Relaxed structures: NiSi

A uniaxial stress strained NiSi along [001]. Positive strain is tensile. The atoms and the rest of the lattice relaxed, so that the only stress is the imposed one.

NiSi (P213), -1% uniaxial strain along [001], relaxed in PBEsol (VASP):
{"group": "P2_12_12_1", "cell": {"a": 4.424, "b": 4.486, "c": 4.49}, "sites": [["Ni", "4a", 0.1478, 0.1522, 0.1472], ["Si", "4a", 0.1528, 0.3443, 0.6519]]}

NiSi (P213), +1% uniaxial strain along [001], relaxed in PBEsol (VASP):
{"group": "P2_12_12_1", "cell": {"a": 4.448, "b": 4.452, "c": 4.513}, "sites": [["Ni", "4a", 0.1463, 0.1512, 0.1495], ["Si", "4a", 0.1516, 0.3446, 0.6536]]}

NiSi (P213), +2% uniaxial strain along [001], relaxed in PBEsol (VASP):
{"group": "P2_12_12_1", "cell": {"a": 4.422, "b": 4.442, "c": 4.558}, "sites": [["Ni", "4a", 0.1435, 0.1544, 0.1491], ["Si", "4a", 0.1497, 0.3422, 0.6529]]}

NiSi (P213), +2% uniaxial strain along [001], other dimensions held, relaxed in PBEsol (VASP):
{"group": "P2_12_12_1", "cell": {"a": 4.469, "b": 4.469, "c": 4.558}, "sites": [["Ni", "4a", 0.0985, 0.8948, 0.3996], ["Si", "4a", 0.094, 0.4009, 0.596]]}
